Relaxed structures: Ta2WMo2S10

Sheets with different numbers of layers were taken from layered Ta2WMo2S10, stacked as in the bulk. Each sheet stands free in vacuum, and its atoms and in-plane lattice relaxed.

Ta2WMo2S10 (Cm), relaxed in rVV10:
{"group": "Cm", "cell": {"a": 12.322, "b": 3.287, "c": 14.614, "beta": 105.72}, "sites": [["Mo", "2a", 0.2017, 0, 0.4021], ["Mo", "2a", 0.2988, 0.5, 0.5973], ["S", "2a", 0.0145, 0, 0.2872], ["S", "2a", 0.0548, 0, 0.8497], ["S", "2a", 0.1145, 0.5, 0.4834], ["S", "2a", 0.1521, 0.5, 0.0482], ["S", "2a", 0.2125, 0, 0.6808], ["S", "2a", 0.2564, 0, 0.2525], ["S", "2a", 0.3127, 0.5, 0.8847], ["S", "2a", 0.3528, 0.5, 0.4497], ["S", "2a", 0.414, 0, 0.0826], ["S", "2a", 0.4512, 0, 0.6466], ["Ta", "2a", 0.102, 0.5, 0.2025], ["Ta", "2a", 0.4003, 0, 0.8], ["W", "2a", 0.4998, 0.5, 0.9987]]}

A sheet of Ta2WMo2S10 (Cm), 1 layer, relaxed in r2SCAN+D3(BJ):
15
Lattice="14.1675 -0.0004 0 -0.3726 3.2281 0 0 0 16.1637" pbc="T T F"
S 3.777 0.436 6.525
S 11.939 3.014 6.524
S 9.275 1.071 6.55
S 0.726 1.719 6.553
S 6.335 2.367 6.551
Mo 5.623 0.649 8.081
Ta 11.194 1.292 8.081
Ta 2.654 1.942 8.081
Mo 8.161 2.578 8.081
W 13.775 3.226 8.081
S 3.777 0.436 9.637
S 9.275 1.071 9.612
S 0.726 1.719 9.609
S 6.335 2.367 9.611
S 11.939 3.014 9.638

A sheet of Ta2WMo2S10 (Cm), 1 layer, relaxed in rVV10:
15
Lattice="14.3397 0 0 -0.377 3.2667 0 0 0 16.1637" pbc="T T F"
S 3.821 0.441 6.502
S 9.389 1.084 6.526
S 0.737 1.74 6.528
S 6.413 2.395 6.528
S 12.083 3.05 6.501
Mo 5.692 0.657 8.081
Ta 11.327 1.307 8.081
Ta 2.683 1.965 8.081
Mo 8.262 2.609 8.081
W 13.945 3.265 8.081
S 9.389 1.084 9.636
S 0.736 1.74 9.634
S 6.413 2.395 9.634
S 3.821 0.441 9.66
S 12.083 3.05 9.661

A sheet of Ta2WMo2S10 (Cm), 2 layers, relaxed in r2SCAN+D3(BJ):
30
Lattice="14.1559 0.0005 0 -0.3721 3.2238 0 0 0 22.25" pbc="T T F"
S 3.783 0.437 6.534
S 11.93 3.01 6.533
S 9.264 1.069 6.571
S 0.728 1.717 6.559
S 6.335 2.365 6.574
Mo 5.621 0.649 8.105
Ta 11.185 1.291 8.094
Ta 2.652 1.94 8.089
Mo 8.157 2.575 8.111
W 13.767 3.222 8.092
S 3.769 0.435 9.647
S 9.278 1.071 9.633
S 0.731 1.718 9.616
S 6.33 2.364 9.635
S 11.934 3.011 9.647
S 5.581 0.644 12.614
S 11.178 1.29 12.603
S 2.644 1.939 12.599
S 8.153 2.574 12.619
S 13.759 3.221 12.632
Mo 7.405 0.855 14.14
Mo 4.496 2.152 14.141
Ta 1.901 0.219 14.154
W 13.012 1.502 14.155
Ta 10.061 2.795 14.155
S 5.58 0.644 15.675
S 11.177 1.29 15.719
S 2.658 1.94 15.712
S 8.14 2.573 15.681
S 13.76 3.222 15.687

A sheet of Ta2WMo2S10 (Cm), 2 layers, relaxed in rVV10:
30
Lattice="14.337 0.0006 0 -0.3768 3.2649 0 0 0 22.25" pbc="T T F"
S 3.829 0.442 6.49
S 9.383 1.083 6.527
S 0.737 1.739 6.515
S 6.416 2.395 6.531
S 12.081 3.049 6.49
Mo 5.692 0.657 8.085
Ta 11.324 1.307 8.073
Ta 2.683 1.964 8.067
Mo 8.262 2.608 8.091
W 13.945 3.264 8.073
S 3.815 0.44 9.649
S 9.397 1.085 9.638
S 0.741 1.74 9.622
S 6.41 2.394 9.638
S 12.085 3.049 9.65
S 5.655 0.653 12.611
S 11.321 1.307 12.6
S 2.677 1.963 12.596
S 8.259 2.607 12.614
S 13.938 3.263 12.626
Ta 1.923 0.222 14.175
Mo 7.502 0.866 14.16
W 13.182 1.521 14.175
Mo 4.555 2.18 14.161
Ta 10.188 2.83 14.177
S 5.654 0.653 15.717
S 8.246 2.606 15.726
S 13.938 3.263 15.732
S 11.321 1.307 15.762
S 2.691 1.965 15.755
